Relaxed structures: InAl3P3As

In InAl3P3As, every P atom was replaced by N or Sb. Each began in the structure of InAl3P3As, and the atoms and the lattice relaxed within its symmetry.

InAl3P3As (P3m1), relaxed in BEEF-vdW (VASP):
{"group": "P3m1", "cell": {"a": 4.003, "c": 13.206}, "sites": [["Al", "1b", "1/3", "2/3", 0.494], ["Al", "1c", "2/3", "1/3", 0.2558], ["Al", "1c", "2/3", "1/3", 0.7478], ["As", "1b", "1/3", "2/3", 0.6826], ["In", "1b", "1/3", "2/3", 0.0034], ["P", "1b", "1/3", "2/3", 0.1995], ["P", "1c", "2/3", "1/3", 0.4373], ["P", "1c", "2/3", "1/3", 0.9276]]}

InAl3N3As (P3m1), relaxed in r2SCAN (our DFT code):
{"group": "P3m1", "cell": {"a": 3.401, "c": 11.406}, "sites": [["Al", "1b", "1/3", "2/3", 0.4583], ["Al", "1c", "2/3", "1/3", 0.2518], ["Al", "1c", "2/3", "1/3", 0.7803], ["As", "1b", "1/3", "2/3", 0.6731], ["In", "1b", "1/3", "2/3", 0.0149], ["N", "1b", "1/3", "2/3", 0.2091], ["N", "1c", "2/3", "1/3", 0.417], ["N", "1c", "2/3", "1/3", 0.9434]]}

InAl3N3As (P3m1), relaxed in BEEF-vdW (VASP):
{"group": "P3m1", "cell": {"a": 3.421, "c": 11.616}, "sites": [["Al", "1b", "1/3", "2/3", 0.4562], ["Al", "1c", "2/3", "1/3", 0.2525], ["Al", "1c", "2/3", "1/3", 0.7815], ["As", "1b", "1/3", "2/3", 0.6714], ["In", "1b", "1/3", "2/3", 0.0162], ["N", "1b", "1/3", "2/3", 0.2114], ["N", "1c", "2/3", "1/3", 0.4168], ["N", "1c", "2/3", "1/3", 0.9421]]}

InAl3N3As (P3m1), relaxed in LDA (CP2K):
{"group": "P3m1", "cell": {"a": 3.357, "c": 11.406}, "sites": [["Al", "1b", "1/3", "2/3", 0.4558], ["Al", "1c", "2/3", "1/3", 0.2518], ["Al", "1c", "2/3", "1/3", 0.7817], ["As", "1b", "1/3", "2/3", 0.6711], ["In", "1b", "1/3", "2/3", 0.0171], ["N", "1b", "1/3", "2/3", 0.2111], ["N", "1c", "2/3", "1/3", 0.4166], ["N", "1c", "2/3", "1/3", 0.9429]]}

InAl3Sb3As (P3m1), relaxed in BEEF-vdW (VASP):
{"group": "P3m1", "cell": {"a": 4.391, "c": 14.535}, "sites": [["Al", "1b", "1/3", "2/3", 0.5111], ["Al", "1c", "2/3", "1/3", 0.2598], ["Al", "1c", "2/3", "1/3", 0.7321], ["As", "1b", "1/3", "2/3", 0.6839], ["In", "1b", "1/3", "2/3", 0.9994], ["Sb", "1b", "1/3", "2/3", 0.1969], ["Sb", "1c", "2/3", "1/3", 0.4465], ["Sb", "1c", "2/3", "1/3", 0.9183]]}

InAl3Sb3As (P3m1), relaxed in LDA (CP2K):
{"group": "P3m1", "cell": {"a": 4.284, "c": 14.134}, "sites": [["Al", "1b", "1/3", "2/3", 0.5108], ["Al", "1c", "2/3", "1/3", 0.2589], ["Al", "1c", "2/3", "1/3", 0.7324], ["As", "1b", "1/3", "2/3", 0.6849], ["In", "1b", "1/3", "2/3", 0.9993], ["Sb", "1b", "1/3", "2/3", 0.1961], ["Sb", "1c", "2/3", "1/3", 0.4462], ["Sb", "1c", "2/3", "1/3", 0.9194]]}
